Relaxed structures: KCdSb

Films of KCdSb with (100) faces were cut to different thicknesses. Each has the bulk's composition, and bare surfaces. Indices refer to the conventional cell of the ordered crystal (P4/nmm). The in-plane lattice was held at the bulk's, and all atoms relaxed.

KCdSb (P4/nmm), relaxed in r2SCAN (VASP):
{"group": "P4/nmm", "origin": 2, "cell": {"a": 4.827, "c": 8.283}, "sites": [["Cd", "2a", 0.25, 0.75, 0], ["K", "2c", 0.25, 0.25, 0.3419], ["Sb", "2c", 0.25, 0.25, 0.7893]]}

The (100) surface of KCdSb (P4/nmm), 4.8 Å film, relaxed in r2SCAN (VASP):
6
Lattice="4.8273 0 0 0 8.2826 0 0 0 15.3939" pbc="T T F"
K 2.414 5.317 6.241
Sb 2.414 1.868 6.737
Cd 0 0.377 6.755
Cd 2.414 7.905 8.639
Sb 0 6.415 8.657
K 0 2.965 9.153

The (100) surface of KCdSb (P4/nmm), 4.8 Å film, relaxed in PBEsol (VASP):
6
Lattice="4.7877 0 0 0 8.159 0 0 0 15.3939" pbc="T T F"
K 2.394 5.265 6.27
Cd 0 0.344 6.75
Sb 2.394 1.84 6.707
Cd 2.394 7.815 8.644
Sb 0 6.319 8.687
K 0 2.894 9.124

The (100) surface of KCdSb (P4/nmm), 9.6 Å film, relaxed in r2SCAN (VASP):
12
Lattice="4.8273 0 0 0 8.2826 0 0 0 20.1817" pbc="T T F"
K 2.414 5.521 6.359
Sb 2.414 1.763 6.48
Cd 0 0.344 6.672
Sb 0 6.542 8.755
Cd 2.414 0.08 8.91
K 0 2.921 9
K 2.414 5.361 11.181
Cd 0 8.203 11.272
Sb 2.414 1.74 11.427
Cd 2.414 7.939 13.51
Sb 0 6.52 13.702
K 0 2.761 13.823

The (100) surface of KCdSb (P4/nmm), 14.4 Å film, relaxed in r2SCAN (VASP):
18
Lattice="4.8273 0 0 0 8.2826 0 0 0 24.9695" pbc="T T F"
K 2.414 5.526 6.347
Sb 2.414 1.734 6.432
Cd 0 0.322 6.666
Sb 0 6.531 8.761
Cd 2.414 0.083 8.882
K 0 2.938 8.949
Cd 0 0.004 11.229
K 2.414 5.473 11.22
Sb 2.414 1.739 11.363
Sb 0 6.543 13.607
K 0 2.81 13.749
Cd 2.414 8.279 13.741
K 2.414 5.344 16.021
Cd 0 8.199 16.087
Sb 2.414 1.752 16.208
Cd 2.414 7.96 18.304
Sb 0 6.548 18.537
K 0 2.757 18.623

The (100) surface of KCdSb (P4/nmm), 14.4 Å film, relaxed in PBEsol (VASP):
18
Lattice="4.7877 0 0 0 8.159 0 0 0 24.9695" pbc="T T F"
K 2.394 5.458 6.413
Sb 2.394 1.705 6.492
Cd 0 0.291 6.722
Sb 0 6.414 8.808
Cd 2.394 0.077 8.929
K 0 2.881 8.984
Cd 0 0.003 11.236
K 2.394 5.395 11.237
Sb 2.394 1.722 11.378
Sb 0 6.437 13.592
K 0 2.764 13.732
Cd 2.394 8.156 13.734
K 2.394 5.278 15.985
Cd 0 8.082 16.041
Sb 2.394 1.745 16.161
Cd 2.394 7.868 18.247
Sb 0 6.454 18.478
K 0 2.701 18.556

The (100) surface of KCdSb (P4/nmm), 19.2 Å film, relaxed in r2SCAN (VASP):
24
Lattice="4.8273 0 0 0 8.2826 0 0 0 29.7574" pbc="T T F"
K 2.414 5.507 6.315
Sb 2.414 1.701 6.391
Cd 0 0.29 6.636
Sb 0 6.509 8.743
Cd 2.414 0.062 8.848
K 0 2.917 8.905
K 2.414 5.466 11.206
Cd 0 8.276 11.213
Sb 2.414 1.728 11.32
Sb 0 6.536 13.608
Cd 2.414 0.001 13.708
K 0 2.833 13.7
Cd 0 8.282 16.049
Sb 2.414 1.746 16.15
K 2.414 5.45 16.058
Sb 0 6.554 18.438
Cd 2.414 0.007 18.544
K 0 2.817 18.552
K 2.414 5.366 20.852
Cd 0 8.221 20.909
Sb 2.414 1.773 21.014
Cd 2.414 7.992 23.121
K 0 2.775 23.442
Sb 0 6.582 23.366

The (100) surface of KCdSb (P4/nmm), 19.2 Å film, relaxed in PBEsol (VASP):
24
Lattice="4.7877 0 0 0 8.159 0 0 0 29.7574" pbc="T T F"
K 2.394 5.436 6.425
Sb 2.394 1.669 6.498
Cd 0 0.255 6.733
Sb 0 6.387 8.828
Cd 2.394 0.047 8.938
K 0 2.855 8.983
K 2.394 5.382 11.259
Cd 0 8.149 11.256
Sb 2.394 1.709 11.375
Sb 0 6.426 13.618
K 0 2.781 13.716
Cd 2.394 8.157 13.734
Cd 0 0.003 16.023
K 2.394 5.378 16.042
Sb 2.394 1.733 16.139
Sb 0 6.45 18.383
Cd 2.394 0.01 18.502
K 0 2.777 18.499
K 2.394 5.305 20.774
Cd 0 8.112 20.82
Sb 2.394 1.772 20.929
Cd 2.394 7.904 23.024
K 0 2.723 23.333
Sb 0 6.49 23.259
